Hexagonal Mn6Bi2P from first principles

Mn6Bi2P was modelled from Ti6Bi2P (P-62m) by replacing Ti by Mn.

How was it computed?
r2SCAN: meta-GGA DFT (VASP), gave the structure
PBEsol: plane-wave DFT (VASP), relaxed for itself
MACE-MPA-0: machine-learned potential, relaxed for itself

Computing times, on virtual CPUs of a shared Intel Xeon server
Method | k-points | One run
r2SCAN (VASP) | 5×5×9 | not given
PBEsol (VASP) | 5×5×9 | not given
SCAN+rVV10 (VASP) | 5×5×9 | not given
MACE-MPA-0 | n/a | under 1 s on 1 CPU
PBEsol+DMFT (w2dynamics) | 10×6×6 | 10 min on 8 CPUs
One run is the wall time to compute the 9-atom cell from scratch, at fixed geometry with those k-points, plus any analysis of its bands, orbitals and charges, which differs between methods. DMFT's k-points and times are for primitive cells, which can have fewer atoms, and one run covers its bands and all the iterations of its loop.

r2SCAN tends to overstate a metal's moments. The formation energy's elemental references include antiferromagnetic fcc Mn and orthorhombic P. Optical values are for the mean permittivity over polarisations, from direct transitions, broadened by 0.1 eV or more, and lack excitons, local fields and phonons. They have a k-mesh of their own (8×8×12), which can leave them a few per cent off. Free electrons have Gaussian fillings of 0.2 eV here, and an assumed damping of 0.1 eV. In tests on known metals, the reflectance of orange or red light was typically 5 points off, but up to 30 in coloured ones such as copper and gold. In tests on known crystals, the index and extinction at 193 nm were typically 0.1 off, and at times 0.6. Bulk Mn6Bi2P was computed with parallel spins. At its relaxed geometry under PBEsol, one antiparallel start ends about 195 meV per magnetic atom higher, and no other order was tried. That test may not hold for r2SCAN, which finds much larger moments.

Where are the atoms?
data_Mn6Bi2P
_symmetry_space_group_name_H-M 'P-62m'
_symmetry_Int_Tables_number 189
_cell_length_a 6.953
_cell_length_b 6.953
_cell_length_c 3.763
_cell_angle_alpha 90
_cell_angle_beta 90
_cell_angle_gamma 120
loop_
_atom_site_label
_atom_site_fract_x
_atom_site_fract_y
_atom_site_fract_z
P1 0 0 0.5
Mn1 0 0.7844 0
Mn2 0 0.3544 0.5
Bi1 0.3333 0.6667 0

What is known of its stability?
At 0 K, MACE-MPA-0 finds no imaginary vibration in a supercell of 18 atoms.

What does the calculation predict?
Property | r2SCAN | PBEsol | MACE-MPA-0
Formation energy (eV/atom) | −0.048 | 0.122 | 0.087
Spin moment per atom (μB) | 2.34 | 1.73 | n/a
Volume per atom (Å³) | 17.51 | 15.05 | 15.76
Reflectance at 589 nm (%) | 57.0 | 58.7 | n/a
Refractive index at 589 nm | 2.45 | 3.02 | n/a
Extinction coefficient at 193 nm | 2.04 | 2.14 | n/a

It has no band gap in r2SCAN, and the states at the Fermi level are mainly Mn d. Dynamical mean-field theory (PBEsol+DMFT in w2dynamics; U = 6 eV and J = 0.76 eV on Mn d; a static U of 2 eV on P p) describes the paramagnet at 600 K. Such results depend on U and J, and some true Mott insulators stay metals. The paramagnet is a bad metal, in which d electrons of Mn scatter too strongly to form quasiparticles, so it has no mass enhancement. It has unscreened d moments of up to 3.5 μB.